Relaxed structures: ZrV2

In ZrV2, every V atom was replaced by Mn or Co. Each began in the structure of ZrV2, and the atoms and the lattice relaxed within its symmetry.

ZrV2 (Fd-3m), relaxed in r2SCAN (GPAW):
{"group": "Fd-3m", "origin": 2, "cell": {"a": 7.36}, "sites": [["V", "16c", 0, 0, 0], ["Zr", "8b", 0.125, 0.125, 0.625]]}

ZrCo2 (Fd-3m), relaxed in WC (Quantum ESPRESSO):
{"group": "Fd-3m", "origin": 2, "cell": {"a": 6.809}, "sites": [["Co", "16c", 0, 0, 0], ["Zr", "8b", 0.125, 0.125, 0.625]]}

ZrMn2 (Fd-3m), held on the lattice of ZrV2, spin-polarized, relaxed in PBEsol (VASP):
{"group": "Fd-3m", "origin": 2, "cell": {"a": 7.257}, "sites": [["Mn", "16c", 0, 0, 0], ["Zr", "8b", 0.125, 0.125, 0.625]]}
